Sn2VMo2Te10 (P-3m1)

Sn2VMo2Te10 was built from Sn2VMo2S10 (P-3m1; itself made from SnS2 by substitution) by replacing S by Te.

The geometry is from rVV10 (our DFT code, 420 eV cutoff) under symmetry constraints. Single-point runs followed with r2SCAN+SOC (VASP).

Computing times, on virtual CPUs of a shared AMD EPYC server
Method | k-points | One run
rVV10 (our DFT code) | 9×9×1 | 82 s on 2 CPUs
TM (VASP) | 9×9×1 | not given
r2SCAN+SOC (VASP) | 9×9×1 | not given
HSE06 (VASP) | 5×5×1 | not given
PBEsol+DMFT (w2dynamics) | 10×10×1 | not given
One run is the wall time to compute the 15-atom cell from scratch, at fixed geometry with those k-points, plus any analysis of its bands, orbitals and charges, which differs between methods. DMFT's k-points and times are for primitive cells, which can have fewer atoms, and one run covers its bands and all the iterations of its loop.

A machine-learned potential finds that this structure, once disturbed, distorts and gains at least 76 meV per atom. The density of states is a broadened average over interpolated bands, and can be 20% or more from the value at the Fermi level itself. The spins were started parallel, and another order may lie lower. The geometry comes from the rVV10 functional, which tends to make lattice constants too large, by up to about 3%.

The crystal is trigonal, P-3m1 (No. 164), with a = 3.888 Å, c = 33.168 Å. Its sites are Te 2d (1/3, 2/3, 0.0487), 2d (2/3, 1/3, 0.1400), 2d (1/3, 2/3, 0.2428), 2d (2/3, 1/3, 0.3368), 2d (1/3, 2/3, 0.4564); V 1a (0, 0, 0); Mo 2c (0, 0, 0.1914); Sn 2c (0, 0, 0.3961).

Formation energy (eV/atom): rVV10 gives −0.014
Spin moment per atom (μB): rVV10 gives 0.08, r2SCAN+SOC gives 0.37
Volume per atom (Å³): rVV10 gives 28.95
Density of states within 0.4 eV of E_F (states/eV per atom): rVV10 gives 0.87, r2SCAN+SOC gives 0.67

It has no band gap in rVV10, and the states at the Fermi level are mainly Te p and Mo d. Local-orbital LDA in the program CP2K has no result, as it didn't converge within the allowed steps. The hybrid HSE06 in our DFT code has no result, as its electronic state failed the program's own checks. Dynamical mean-field theory (PBEsol+DMFT in w2dynamics; U = 3.2 eV and J = 0.53 eV on Mo d; U = 4.9 eV and J = 0.64 eV on V d; a static U of 2 eV on Te p) describes the paramagnet at 600 K. Such results depend on U and J, and some true Mott insulators stay metals. The paramagnet is a metal whose quasiparticles are damped, so its mass enhancement is rough. It has a mass enhancement of 1.9 and unscreened d moments of up to 1.9 μB.